Relaxed structures: Zr2CN

In Zr2CN, one C atom in 7 was replaced by B or O. All runs used one cell of 28 atoms, in which the atoms and the lattice relaxed.

B substituting for C in Zr2CN (R-3m), 1 in 7, relaxed in PBEsol (VASP):
{"group": "R-3", "cell": {"a": 8.658, "c": 16.044}, "sites": [["B", "3a", 0, 0, 0], ["C", "18f", 0.0467, 0.8098, 0.6667], ["N", "3b", 0, 0, 0.5], ["N", "18f", 0.0491, 0.8102, 0.1669], ["Zr", "6c", 0, 0, 0.2507], ["Zr", "18f", 0.0474, 0.8097, 0.4158], ["Zr", "18f", 0.0482, 0.8073, 0.9162]]}

O substituting for C in Zr2CN (R-3m), 1 in 7, relaxed in PBEsol (VASP):
{"group": "R-3", "cell": {"a": 8.622, "c": 15.961}, "sites": [["C", "18f", 0.0492, 0.8085, 0.667], ["N", "3b", 0, 0, 0.5], ["N", "18f", 0.0455, 0.8081, 0.1665], ["O", "3a", 0, 0, 0], ["Zr", "6c", 0, 0, 0.2516], ["Zr", "18f", 0.0471, 0.8026, 0.9153], ["Zr", "18f", 0.0476, 0.8096, 0.4158]]}
